Trigonal YSc2In3N6 from first principles

The starting structure is that of ScN (Fm-3m), with 1/2 of the Sc replaced by In and 1/6 of the Sc replaced by Y in one ordered arrangement.

Structure relaxed by PBEsol in the program VASP. Also run on that structure: the hybrid HSE06 (VASP). Relaxed separately: the machine-learned potential PET-MAD-S 1.6.

Computing times, on virtual CPUs of a shared server
Method | k-points | One run
PBEsol (VASP) | 9×9×2 | 3.1 min on 2 CPUs
HSE06 (VASP) | 5×5×1 | 24 min on 4 CPUs
PET-MAD-S 1.6 | n/a | under 1 s on 1 CPU
One run is the wall time to compute the 12-atom cell from scratch, at fixed geometry with those k-points, plus any analysis of its bands, orbitals and charges, which differs between methods.

The HSE06 k-mesh misses a band edge, which was reached by a step of 0.24 eV along the PBEsol bands.

Property | Method and value
Band gap (eV) | PBEsol gives 1.22, HSE06 gives 2.42
Formation energy (eV/atom) | PBEsol gives −0.915, PET-MAD-S 1.6 gives −1.035
Volume per atom (Å³) | PBEsol gives 12.38, PET-MAD-S 1.6 gives 12.44
Bulk modulus (GPa) | PET-MAD-S 1.6 gives 181
Harmonic-mean electron mass (m_e) | PBEsol gives 0.500
Harmonic-mean hole mass (m_e) | PBEsol gives 0.43

In PBEsol the gap is indirect; the valence edge is mainly N p; the conduction edge is mainly Sc d.

At 0 K, PET-MAD-S 1.6 finds no imaginary vibration in a supercell of 48 atoms.

data_YSc2In3N6
_symmetry_space_group_name_H-M 'P3m1'
_symmetry_Int_Tables_number 156
_cell_length_a 3.295
_cell_length_b 3.295
_cell_length_c 15.804
_cell_angle_alpha 90
_cell_angle_beta 90
_cell_angle_gamma 120
loop_
_atom_site_label
_atom_site_fract_x
_atom_site_fract_y
_atom_site_fract_z
N1 0.6667 0.3333 0.0887
N2 0 0 0.2595
N3 0.3333 0.6667 0.417
N4 0.6667 0.3333 0.5745
N5 0 0 0.7451
N6 0.3333 0.6667 0.9152
Sc1 0.6667 0.3333 0.3363
Sc2 0 0 0.4976
Y1 0 0 0.002
In1 0.3333 0.6667 0.1738
In2 0.3333 0.6667 0.66
In3 0.6667 0.3333 0.8303